Crystal record: Sb2GaP3 (P3m1)

Sb2GaP3 was built from In2GaP3 (P3m1; itself made from InP by substitution) by replacing In by Sb.

How was it computed?
PBE: plane-wave DFT (VASP), gave the structure
HSE06@PBE: hybrid DFT (GPAW), at the PBE geometry
SevenNet-l3i5: machine-learned potential, relaxed for itself

Computing times, on virtual CPUs of a shared server
Method | k-points | One run
PBE (VASP) | 10×10×4 | not given
SCAN (GPAW) | 10×10×4 | 11 min on 4 CPUs
HSE06@PBE (GPAW) | 5×5×2 | 3.7 min on 2 CPUs
SevenNet-l3i5 | n/a | under 1 s on 1 CPU
One run is the wall time to compute the 6-atom cell from scratch, at fixed geometry with those k-points, plus any analysis of its bands, orbitals and charges, which differs between methods.

The cell's proportions changed by 52% as it relaxed. A machine-learned potential finds that this structure, once disturbed, distorts and gains at least 57 meV per atom. The HSE06@PBE k-mesh misses a band edge, which was reached by a step of 0.21 eV along the PBE bands. The formation energy's elemental references include orthorhombic P.

What does the calculation predict?
Method | Band gap (eV) | Formation energy (eV/atom) | Volume per atom (Å³) | Highest TO phonon at Γ (cm⁻¹)
PBE | 0.16 | 0.066 | 30.13 | 388
HSE06@PBE | 0.56 | n/a | n/a | n/a
SevenNet-l3i5 | n/a | −0.018 | 27.89 | 364

What is known of its stability?
At 0 K, PBE finds a vibration that is very soft or unstable. In PBE it is unstable against its elements.

Where are the atoms?
The crystal is trigonal (P3m1). Its primitive cell in extended XYZ format, in Å:
6
Lattice="3.822 0 0 -1.911 3.3099 0 0 0 14.2886" pbc="T T T"
P 0 0 10.697
P 1.911 1.103 5.179
P 0 2.207 1.933
Ga 0 2.207 4.531
Sb 0 0 0.528
Sb 1.911 1.103 9.281

Ga has 4 P at 2.30 to 2.60 Å; Sb has 3 P at 2.62 Å.